Relaxed structures: SnSiO4

One point defect at a time was put into SnSiO4: O vacancy (4-fold site); Si vacancy. The perfect cell has 24 atoms. Its lattice was held, and the atoms relaxed.

A neutral O vacancy (4-fold site) in SnSiO4 (Cmmm), 24-atom cell, relaxed in r2SCAN (VASP):
{"group": "Imm2", "cell": {"a": 6.255, "b": 11.801, "c": 6.426}, "sites": [["O", "2a", 0, 0, 0.3257], ["O", "2a", 0, 0, 0.6846], ["O", "2b", 0, 0.5, 0.3755], ["O", "4d", 0, 0.2452, 0.6791], ["O", "4d", 0, 0.2492, 0.322], ["O", "8e", 0.2189, 0.3797, 0.0048], ["O", "8e", 0.2208, 0.1269, 0.0134], ["Si", "4d", 0, 0.1209, 0.5085], ["Si", "4d", 0, 0.3655, 0.4818], ["Sn", "2a", 0, 0, 0.002], ["Sn", "2b", 0, 0.5, 0.8733], ["Sn", "4d", 0, 0.2555, 0.0032]]}

A neutral Si vacancy in SnSiO4 (Cmmm), 24-atom cell, spin-polarized, relaxed in r2SCAN (VASP):
{"group": "Immm", "cell": {"a": 6.255, "b": 6.426, "c": 11.801}, "sites": [["O", "4e", 0.2151, 0, 0], ["O", "4f", 0.2165, 0, 0.5], ["O", "8l", 0, 0.3159, 0.1548], ["O", "8l", 0, 0.3248, 0.3802], ["O", "8m", 0.2172, 0, 0.2479], ["Si", "2b", 0, 0.5, 0.5], ["Si", "4j", 0, 0.5, 0.261], ["Sn", "4i", 0, 0, 0.1242], ["Sn", "4i", 0, 0, 0.3762]]}
